Relaxed structures: YGe

Films of YGe with (100) faces were cut to different thicknesses. Each has the bulk's composition, and bare surfaces. The in-plane lattice was held at the bulk's, and all atoms relaxed.

The (100) surface of YGe (Pnma), 3.9 Å film, relaxed in r2SCAN:
4
Lattice="3.9403 0 0 0 5.7827 0 0 0 15.8449" pbc="T T F"
Y 0.985 0.801 6.749
Ge 0.985 3.67 7.327
Ge 2.955 2.112 8.518
Y 2.955 4.982 9.096

The (100) surface of YGe (Pnma), 3.9 Å film, relaxed in PBEsol:
4
Lattice="3.9007 0 0 0 5.7221 0 0 0 15.8449" pbc="T T F"
Y 0.975 0.776 6.746
Ge 0.975 3.629 7.339
Ge 2.926 2.093 8.505
Y 2.926 4.946 9.098

The (100) surface of YGe (Pnma), 7.9 Å film, relaxed in r2SCAN:
8
Lattice="3.9403 0 0 0 5.7827 0 0 0 19.7837" pbc="T T F"
Y 0.985 0.728 6.705
Ge 0.985 3.611 7.333
Ge 2.955 2.117 8.281
Y 2.955 5.109 9.324
Y 0.985 2.218 10.46
Ge 0.985 5.008 11.503
Ge 2.955 0.72 12.45
Y 2.955 3.619 13.079

The (100) surface of YGe (Pnma), 7.9 Å film, relaxed in PBEsol:
8
Lattice="3.9007 0 0 0 5.7221 0 0 0 19.7837" pbc="T T F"
Y 0.975 0.712 6.728
Ge 0.975 3.579 7.367
Ge 2.926 2.093 8.3
Y 2.926 5.061 9.327
Y 0.975 2.2 10.457
Ge 0.975 4.954 11.484
Ge 2.926 0.718 12.416
Y 2.926 3.573 13.055

The (100) surface of YGe (Pnma), 11.8 Å film, relaxed in r2SCAN:
12
Lattice="3.9403 0 0 0 5.7827 0 0 0 23.7226" pbc="T T F"
Y 0.985 0.756 6.68
Ge 0.985 3.645 7.305
Ge 2.955 2.134 8.254
Y 2.955 5.13 9.301
Y 0.985 2.199 10.433
Ge 0.985 4.97 11.521
Ge 2.955 0.812 12.202
Y 2.955 3.584 13.29
Y 0.985 0.653 14.422
Ge 0.985 3.648 15.468
Ge 2.955 2.138 16.418
Y 2.955 5.027 17.042

The (100) surface of YGe (Pnma), 11.8 Å film, relaxed in PBEsol:
12
Lattice="3.9007 0 0 0 5.7221 0 0 0 23.7226" pbc="T T F"
Y 0.975 0.721 6.723
Ge 0.975 3.593 7.365
Ge 2.926 2.092 8.294
Y 2.926 5.065 9.327
Y 0.975 2.177 10.446
Ge 0.975 4.918 11.528
Ge 2.926 0.804 12.195
Y 2.926 3.545 13.276
Y 0.975 0.657 14.395
Ge 0.975 3.63 15.429
Ge 2.926 2.129 16.358
Y 2.926 5.001 17

The (100) surface of YGe (Pnma), 15.8 Å film, relaxed in r2SCAN:
16
Lattice="3.9403 0 0 0 5.7827 0 0 0 27.6614" pbc="T T F"
Y 0.985 0.741 6.661
Ge 0.985 3.633 7.282
Ge 2.955 2.12 8.229
Y 2.955 5.119 9.28
Y 0.985 2.185 10.411
Ge 0.985 4.955 11.5
Ge 2.955 0.807 12.174
Y 2.955 3.572 13.273
Y 0.985 0.68 14.389
Ge 0.985 3.698 15.487
Ge 2.955 2.063 16.162
Y 2.955 5.076 17.251
Y 0.985 2.227 18.382
Ge 0.985 5.011 19.432
Ge 2.955 0.742 20.379
Y 2.955 3.632 21.001

The (100) surface of YGe (Pnma), 15.8 Å film, relaxed in PBEsol:
16
Lattice="3.9007 0 0 0 5.7221 0 0 0 27.6614" pbc="T T F"
Y 0.975 0.715 6.725
Ge 0.975 3.59 7.363
Ge 2.926 2.087 8.292
Y 2.926 5.063 9.327
Y 0.975 2.172 10.445
Ge 0.975 4.911 11.528
Ge 2.926 0.808 12.189
Y 2.926 3.543 13.281
Y 0.975 0.682 14.381
Ge 0.975 3.669 15.472
Ge 2.926 2.05 16.133
Y 2.926 5.033 17.216
Y 0.975 2.202 18.334
Ge 0.975 4.948 19.37
Ge 2.926 0.728 20.298
Y 2.926 3.576 20.936
